Relaxed structures: NbIr

In NbIr, one Nb atom in 16 was replaced by Li, Ni or Ga. All runs used one cell of 32 atoms, in which the atoms and the lattice relaxed.

Li substituting for Nb in NbIr (P4/mmm), 1 in 16, relaxed in r2SCAN:
{"group": "I4/mmm", "cell": {"a": 8.114, "c": 15.28}, "sites": [["Ir", "16n", 0, 0.2478, 0.3789], ["Ir", "16n", 0, 0.2479, 0.1241], ["Li", "2a", 0, 0, 0], ["Nb", "2b", 0, 0, 0.5], ["Nb", "4c", 0, 0.5, 0], ["Nb", "4d", 0, 0.5, 0.25], ["Nb", "4e", 0, 0, 0.2506], ["Nb", "8f", 0.25, 0.25, 0.25], ["Nb", "8h", 0.24, 0.24, 0]]}

Li substituting for Nb in NbIr (P4/mmm), 1 in 16, relaxed in PBEsol:
{"group": "I4/mmm", "cell": {"a": 8.031, "c": 15.304}, "sites": [["Ir", "16n", 0, 0.2479, 0.1238], ["Ir", "16n", 0, 0.2483, 0.3762], ["Li", "2a", 0, 0, 0], ["Nb", "2b", 0, 0, 0.5], ["Nb", "4c", 0, 0.5, 0], ["Nb", "4d", 0, 0.5, 0.25], ["Nb", "4e", 0, 0, 0.2498], ["Nb", "8f", 0.25, 0.25, 0.25], ["Nb", "8h", 0.2458, 0.2458, 0]]}

Li substituting for Nb in NbIr (P4/mmm), 1 in 16, relaxed in r2SCAN+rVV10:
{"group": "I4/mmm", "cell": {"a": 8.089, "c": 15.25}, "sites": [["Ir", "16n", 0, 0.2477, 0.1242], ["Ir", "16n", 0, 0.248, 0.3788], ["Li", "2a", 0, 0, 0], ["Nb", "2b", 0, 0, 0.5], ["Nb", "4c", 0, 0.5, 0], ["Nb", "4d", 0, 0.5, 0.25], ["Nb", "4e", 0, 0, 0.2508], ["Nb", "8f", 0.25, 0.25, 0.25], ["Nb", "8h", 0.24, 0.24, 0]]}

Li substituting for Nb in NbIr (P4/mmm), 1 in 16, relaxed in HSE06:
{"group": "I4/mmm", "cell": {"a": 8.095, "c": 15.17}, "sites": [["Ir", "16n", 0, 0.2474, 0.3818], ["Ir", "16n", 0, 0.2481, 0.124], ["Li", "2a", 0, 0, 0], ["Nb", "2b", 0, 0, 0.5], ["Nb", "4c", 0, 0.5, 0], ["Nb", "4d", 0, 0.5, 0.25], ["Nb", "4e", 0, 0, 0.2515], ["Nb", "8f", 0.25, 0.25, 0.25], ["Nb", "8h", 0.2356, 0.2356, 0]]}

Ni substituting for Nb in NbIr (P4/mmm), 1 in 16, relaxed in r2SCAN:
{"group": "I4/mmm", "cell": {"a": 8.085, "c": 15.353}, "sites": [["Ir", "16n", 0, 0.2448, 0.1247], ["Ir", "16n", 0, 0.248, 0.3814], ["Nb", "2b", 0, 0, 0.5], ["Nb", "4c", 0, 0.5, 0], ["Nb", "4d", 0, 0.5, 0.25], ["Nb", "4e", 0, 0, 0.2561], ["Nb", "8f", 0.25, 0.25, 0.25], ["Nb", "8h", 0.2328, 0.2328, 0], ["Ni", "2a", 0, 0, 0]]}

Ni substituting for Nb in NbIr (P4/mmm), 1 in 16, relaxed in PBEsol:
{"group": "I4/mmm", "cell": {"a": 8.014, "c": 15.343}, "sites": [["Ir", "16n", 0, 0.2449, 0.1249], ["Ir", "16n", 0, 0.2486, 0.3799], ["Nb", "2b", 0, 0, 0.5], ["Nb", "4c", 0, 0.5, 0], ["Nb", "4d", 0, 0.5, 0.25], ["Nb", "4e", 0, 0, 0.2557], ["Nb", "8f", 0.25, 0.25, 0.25], ["Nb", "8h", 0.2346, 0.2346, 0], ["Ni", "2a", 0, 0, 0]]}

Ni substituting for Nb in NbIr (P4/mmm), 1 in 16, relaxed in r2SCAN+rVV10:
{"group": "I4/mmm", "cell": {"a": 8.06, "c": 15.324}, "sites": [["Ir", "16n", 0, 0.2448, 0.1247], ["Ir", "16n", 0, 0.2482, 0.3811], ["Nb", "2b", 0, 0, 0.5], ["Nb", "4c", 0, 0.5, 0], ["Nb", "4d", 0, 0.5, 0.25], ["Nb", "4e", 0, 0, 0.256], ["Nb", "8f", 0.25, 0.25, 0.25], ["Nb", "8h", 0.2331, 0.2331, 0], ["Ni", "2a", 0, 0, 0]]}

Ni substituting for Nb in NbIr (P4/mmm), 1 in 16, relaxed in HSE06:
{"group": "I4/mmm", "cell": {"a": 8.062, "c": 15.252}, "sites": [["Ir", "16n", 0, 0.2448, 0.1243], ["Ir", "16n", 0, 0.2474, 0.3827], ["Nb", "2b", 0, 0, 0.5], ["Nb", "4c", 0, 0.5, 0], ["Nb", "4d", 0, 0.5, 0.25], ["Nb", "4e", 0, 0, 0.2567], ["Nb", "8f", 0.25, 0.25, 0.25], ["Nb", "8h", 0.2316, 0.2316, 0], ["Ni", "2a", 0, 0, 0]]}

Ga substituting for Nb in NbIr (P4/mmm), 1 in 16, relaxed in r2SCAN:
{"group": "I4/mmm", "cell": {"a": 8.099, "c": 15.369}, "sites": [["Ga", "2a", 0, 0, 0], ["Ir", "16n", 0, 0.2484, 0.1232], ["Ir", "16n", 0, 0.2493, 0.376], ["Nb", "2b", 0, 0, 0.5], ["Nb", "4c", 0, 0.5, 0], ["Nb", "4d", 0, 0.5, 0.25], ["Nb", "4e", 0, 0, 0.2509], ["Nb", "8f", 0.25, 0.25, 0.25], ["Nb", "8h", 0.2498, 0.2498, 0]]}

Ga substituting for Nb in NbIr (P4/mmm), 1 in 16, relaxed in PBEsol:
{"group": "I4/mmm", "cell": {"a": 8.027, "c": 15.369}, "sites": [["Ga", "2a", 0, 0, 0], ["Ir", "16n", 0, 0.2486, 0.1239], ["Ir", "16n", 0, 0.2496, 0.3757], ["Nb", "2b", 0, 0, 0.5], ["Nb", "4c", 0, 0.5, 0], ["Nb", "4d", 0, 0.5, 0.25], ["Nb", "4e", 0, 0, 0.251], ["Nb", "8f", 0.25, 0.25, 0.25], ["Nb", "8h", 0.2496, 0.2496, 0.5]]}

Ga substituting for Nb in NbIr (P4/mmm), 1 in 16, relaxed in r2SCAN+rVV10:
{"group": "I4/mmm", "cell": {"a": 8.073, "c": 15.343}, "sites": [["Ga", "2a", 0, 0, 0], ["Ir", "16n", 0, 0.2483, 0.1232], ["Ir", "16n", 0, 0.2494, 0.3759], ["Nb", "2b", 0, 0, 0.5], ["Nb", "4c", 0, 0.5, 0], ["Nb", "4d", 0, 0.5, 0.25], ["Nb", "4e", 0, 0, 0.2508], ["Nb", "8f", 0.25, 0.25, 0.25], ["Nb", "8h", 0.25, 0.25, 0.5]]}

Ga substituting for Nb in NbIr (P4/mmm), 1 in 16, relaxed in HSE06:
{"group": "I4/mmm", "cell": {"a": 8.077, "c": 15.256}, "sites": [["Ga", "2a", 0, 0, 0], ["Ir", "16n", 0, 0.2485, 0.1218], ["Ir", "16n", 0, 0.2489, 0.3758], ["Nb", "2b", 0, 0, 0.5], ["Nb", "4c", 0, 0.5, 0], ["Nb", "4d", 0, 0.5, 0.25], ["Nb", "4e", 0, 0, 0.2501], ["Nb", "8f", 0.25, 0.25, 0.25], ["Nb", "8h", 0.2486, 0.2486, 0.5]]}
